Relaxed structures: TiVO3

In TiVO3, one O atom in 24 was replaced by N, F or Cl. All runs used one cell of 40 atoms, in which the atoms and the lattice relaxed.

TiVO3 (R-3), spin-polarized, relaxed in r2SCAN:
{"group": "R-3", "cell": {"a": 5.053, "c": 13.964}, "sites": [["O", "18f", 0.013, 0.697, 0.2529], ["Ti", "6c", 0, 0, 0.3524], ["V", "6c", 0, 0, 0.1551]]}

TiVO3 (R-3), spin-polarized, relaxed in PBEsol:
{"group": "R-3", "cell": {"a": 4.977, "c": 13.908}, "sites": [["O", "18f", 0.0063, 0.3156, 0.7511], ["Ti", "6c", 0, 0, 0.1509], ["V", "6c", 0, 0, 0.3426]]}

N substituting for O in TiVO3 (R-3), 1 in 24, spin-polarized, relaxed in r2SCAN:
40
Lattice="-4.9575 2.9291 4.7125 0.0187 -5.8321 4.6392 5.153 2.8813 4.5988" pbc="T T T"
O 0.332 0.683 1.117
V -1.216 0.729 2.502
O -0.402 -0.875 3.526
O 2.037 0.827 3.503
Ti 1.289 -0.796 4.4
Ti 1.376 2.148 4.92
Ti -1.147 -2.189 4.964
Ti -3.693 2.188 4.967
O 2.932 -0.783 5.743
O 3.077 2.298 5.746
O -1.958 -3.739 5.779
N 0.525 -2.072 5.777
O -2.155 -0.772 5.789
O -4.427 0.669 5.831
O 0.628 0.654 5.784
O -1.986 2.317 5.804
O 0.413 3.572 5.772
V 1.308 -3.607 6.754
V -1.151 0.716 6.829
V 3.9 0.705 6.768
V 1.373 -0.762 7.112
V -3.687 -0.718 7.181
V -1.134 3.636 7.172
O 2.192 -2.349 8.141
O 4.626 -0.689 8.108
O 2.336 0.773 8.119
O -0.197 -3.607 8.176
O -2.848 -2.322 8.203
O -0.404 -0.659 8.194
O -2.676 0.788 8.2
O -0.293 2.044 8.193
O 2.159 3.694 8.163
Ti -1.141 -2.192 9.044
Ti 3.9 -2.208 8.98
Ti 1.44 2.144 9.011
Ti -1.105 0.734 9.586
O 0.603 0.846 10.42
O -1.866 -0.81 10.454
V 1.43 -0.758 11.442
O -0.111 -0.693 12.836

N substituting for O in TiVO3 (R-3), 1 in 24, spin-polarized, relaxed in PBEsol:
40
Lattice="-4.8835 2.8844 4.693 0.0171 -5.7531 4.6248 5.0717 2.8363 4.5757" pbc="T T T"
O 0.338 0.695 1.142
V -1.207 0.717 2.461
O -0.416 -0.822 3.496
O 2.058 0.799 3.462
O -0.247 2.162 3.506
Ti 1.274 -0.766 4.414
Ti 1.349 2.125 4.829
Ti -1.13 -2.169 4.901
Ti -3.644 2.154 4.907
O 2.898 -0.747 5.743
O 3.042 2.235 5.739
N 0.539 -2.048 5.773
O -2.105 -0.743 5.795
O -4.389 0.643 5.832
O 0.593 0.644 5.778
O -1.941 2.248 5.803
O 0.42 3.55 5.769
V 1.269 -3.548 6.773
V -1.133 0.7 6.829
V 3.848 0.694 6.768
V 1.341 -0.773 7.043
V -3.635 -0.717 7.125
V -1.117 3.568 7.107
O 2.144 -2.286 8.084
O -0.367 -0.654 8.132
O 4.587 -0.685 8.053
O -2.655 0.74 8.145
O 2.308 0.724 8.071
O -0.308 2.031 8.13
O 2.146 3.633 8.1
O -2.837 -2.271 8.153
Ti 3.844 -2.189 8.993
Ti 1.411 2.101 9.013
Ti -1.132 -2.164 9.056
Ti -1.103 0.705 9.509
O -1.862 -0.812 10.437
O 3.101 -0.843 10.364
O 0.607 0.797 10.402
V 1.401 -0.758 11.427
O -0.13 -0.727 12.759

F substituting for O in TiVO3 (R-3), 1 in 24, spin-polarized, relaxed in r2SCAN:
40
Lattice="-4.968 2.9763 4.758 0.0311 -5.857 4.6544 5.1206 2.8887 4.6218" pbc="T T T"
O 0.331 0.659 1.131
V -1.215 0.743 2.525
O 2.086 0.791 3.522
O -0.388 -0.892 3.581
Ti 1.359 -0.683 4.33
Ti -1.416 -2.182 4.842
Ti -3.699 2.216 5.008
Ti 1.324 2.211 4.963
O 2.846 -0.847 5.745
O -1.925 -3.728 5.821
F 0.467 -2.144 5.815
O 0.606 0.621 5.774
O 3.039 2.306 5.781
O 0.416 3.611 5.824
O -2.141 -0.687 5.86
O -4.446 0.71 5.891
O -1.991 2.369 5.851
V 3.863 0.683 6.787
V 1.376 -3.738 6.855
V -1.159 0.773 6.888
V -3.703 -0.689 7.245
V 1.355 -0.735 7.164
V -1.111 3.677 7.205
O 2.258 0.75 8.143
O -0.192 -3.593 8.223
O 2.192 -2.356 8.197
O 4.605 -0.701 8.161
O -0.422 -0.645 8.227
O 2.133 3.752 8.218
O -2.851 -2.294 8.258
O -2.728 0.823 8.275
O -0.327 2.096 8.27
Ti 3.912 -2.228 9.031
Ti -1.161 -2.171 9.1
Ti 1.453 2.217 9.135
Ti -1.097 0.764 9.61
O -1.847 -0.788 10.493
O 0.58 0.876 10.491
V 1.42 -0.724 11.528
O -0.126 -0.663 12.915

F substituting for O in TiVO3 (R-3), 1 in 24, spin-polarized, relaxed in PBEsol:
40
Lattice="-4.8751 2.9371 4.7427 0.0247 -5.7809 4.6341 5.0264 2.8582 4.6038" pbc="T T T"
O 0.336 0.682 1.145
V -1.183 0.73 2.486
O -0.398 -0.868 3.511
O 2.098 0.778 3.515
O -2.894 0.852 3.57
Ti 1.308 -0.669 4.369
Ti -1.39 -2.168 4.79
Ti -3.628 2.207 4.931
Ti 1.306 2.162 4.899
O -1.913 -3.686 5.833
F 0.462 -2.156 5.812
O 2.807 -0.805 5.759
O -2.047 -0.693 5.847
O 0.536 0.61 5.786
O 3.012 2.267 5.782
O 0.436 3.597 5.825
O -4.401 0.708 5.879
O -1.937 2.319 5.864
V 3.787 0.689 6.778
V 1.351 -3.728 6.876
V -1.165 0.762 6.898
V 1.32 -0.687 7.127
V -1.084 3.642 7.147
V -3.611 -0.673 7.166
O 2.115 -2.291 8.127
O 4.559 -0.658 8.097
O 2.205 0.74 8.083
O -0.21 -3.58 8.164
O -2.816 -2.234 8.196
O -0.392 -0.627 8.179
O -2.706 0.782 8.234
O -0.328 2.086 8.201
Ti 3.822 -2.172 9.028
Ti -1.126 -2.15 9.117
Ti 1.389 2.214 9.143
Ti -1.097 0.749 9.55
O -1.856 -0.774 10.486
O 0.591 0.845 10.467
V 1.386 -0.709 11.511
O -0.149 -0.665 12.83

Cl substituting for O in TiVO3 (R-3), 1 in 24, spin-polarized, relaxed in r2SCAN:
40
Lattice="-4.9672 2.962 4.7443 0.0627 -5.9006 4.718 5.2049 2.887 4.69" pbc="T T T"
O 0.348 0.63 1.163
V -1.206 0.752 2.535
O -0.388 -0.89 3.574
O 2.251 0.75 3.661
O -0.147 2.207 3.652
Ti 1.363 -0.708 4.326
Ti -1.579 -2.22 4.818
Ti -3.653 2.23 5.012
Ti 1.41 2.198 5.059
O 2.939 -0.86 5.813
O 0.674 0.604 5.828
Cl 0.473 -2.32 5.895
O -2.151 -0.683 5.852
O -4.429 0.707 5.897
O 3.13 2.321 5.855
O -1.949 2.365 5.882
O 0.494 3.618 5.864
V 3.952 0.684 6.838
V -1.115 0.737 6.924
V 1.543 -3.925 7.041
V -1.021 3.655 7.248
V -3.692 -0.721 7.268
V 1.465 -0.737 7.259
O 2.305 0.837 8.119
O 4.625 -0.739 8.215
O 2.304 -2.437 8.32
O -2.779 -2.33 8.32
O -0.364 -0.678 8.308
O -2.68 0.793 8.299
O -0.269 2.056 8.323
O 2.212 3.761 8.285
Ti 4.016 -2.272 9.138
Ti -1.069 -2.228 9.174
Ti 1.476 2.239 9.201
Ti -1.033 0.733 9.694
O 3.243 -0.897 10.52
O -1.729 -0.858 10.591
O 0.663 0.848 10.56
V 1.519 -0.752 11.647
O -0.003 -0.719 13.04

Cl substituting for O in TiVO3 (R-3), 1 in 24, spin-polarized, relaxed in PBEsol:
40
Lattice="-4.8781 2.9357 4.7222 0.0488 -5.8296 4.6711 5.0945 2.8664 4.6472" pbc="T T T"
O 0.353 0.64 1.183
V -1.165 0.738 2.496
O -0.43 -0.879 3.511
O -2.893 0.873 3.556
O -0.157 2.152 3.595
O 2.276 0.741 3.659
Ti 1.295 -0.684 4.338
Ti -1.559 -2.205 4.746
Ti -3.581 2.233 4.922
Ti 1.386 2.165 4.974
O 2.875 -0.824 5.795
O -2.092 -0.693 5.834
O 0.59 0.602 5.806
O 3.097 2.294 5.836
Cl 0.454 -2.312 5.873
O -4.398 0.729 5.88
O -1.886 2.321 5.871
V 3.837 0.679 6.798
V -1.129 0.733 6.903
V 1.506 -3.916 7.013
V -3.627 -0.692 7.168
V 1.417 -0.682 7.176
V -1.017 3.645 7.166
O 2.203 0.856 8.026
O 4.558 -0.687 8.117
O 2.216 -2.369 8.209
O -2.767 -2.245 8.219
O -0.348 -0.644 8.22
O -2.67 0.773 8.219
O -0.293 2.058 8.215
Ti -1.044 -2.209 9.146
Ti 3.917 -2.214 9.094
Ti 1.394 2.263 9.166
Ti -1.047 0.724 9.586
O 0.552 -2.206 10.51
O 3.157 -0.887 10.476
O -1.756 -0.832 10.541
O 0.656 0.835 10.494
V 1.47 -0.717 11.572
O -0.045 -0.71 12.899
